Computed properties of Y3Au3Ag3InGa2 (Imm2)

Y3Au3Ag3InGa2 was modelled from YAuAgIn (F-43m) by replacing 66.7% of the In by Ga in an ordered pattern.

The geometry is from PBEsol (420 eV cutoff) under symmetry constraints. Values from the machine-learned potential SevenNet-l3i5 and r2SCAN follow a separate relaxation.

Computing times, on virtual CPUs of a shared AMD EPYC server
Method | k-points | One run
PBEsol | 7×7×7 | 2.6 min on 1 CPU
r2SCAN | 7×7×7 | 2.4 min on 1 CPU
SevenNet-l3i5 | n/a | under 1 s on 1 CPU
One run is the wall time to compute the 12-atom cell from scratch, at fixed geometry with those k-points, plus any analysis of its bands, orbitals and charges, which differs between methods.

A machine-learned potential finds that this structure, once disturbed, distorts and gains at least 8 meV per atom. The density of states is a broadened average over interpolated bands, and can be 20% or more from the value at the Fermi level itself.

Method | Formation energy (eV/atom) | Volume per atom (Å³) | Density of states within 0.4 eV of E_F (states/eV per atom)
PBEsol | −0.549 | 19.45 | 0.36
SevenNet-l3i5 | −0.527 | 20.54 | n/a
r2SCAN | −0.552 | 20.00 | 0.34

It has no band gap in PBEsol.

At 0 K, PBEsol finds almost no stiffness against one strain.

The crystal is orthorhombic (Imm2). Its primitive cell in POSCAR format:
Y3Au3Ag3InGa2
1.0
-3.4021 0 -3.4021
0 -6.7549 0
-6.7787 3.3775 3.3766
Y Ag Ga In Au
3 3 2 1 3
Direct
0.0035 0.9962 0.9929
0.3298 0.67 0.3404
0.6667 0.3337 0.6667
0.4954 0.2603 0.0092
0.8379 0.9178 0.3242
0.1667 0.5674 0.6667
0.9976 0.5028 0.0048
0.3357 0.1647 0.3286
0.6667 0.8333 0.6667
0.495 0.7492 0.01
0.8383 0.4059 0.3234
0.1667 0.0988 0.6667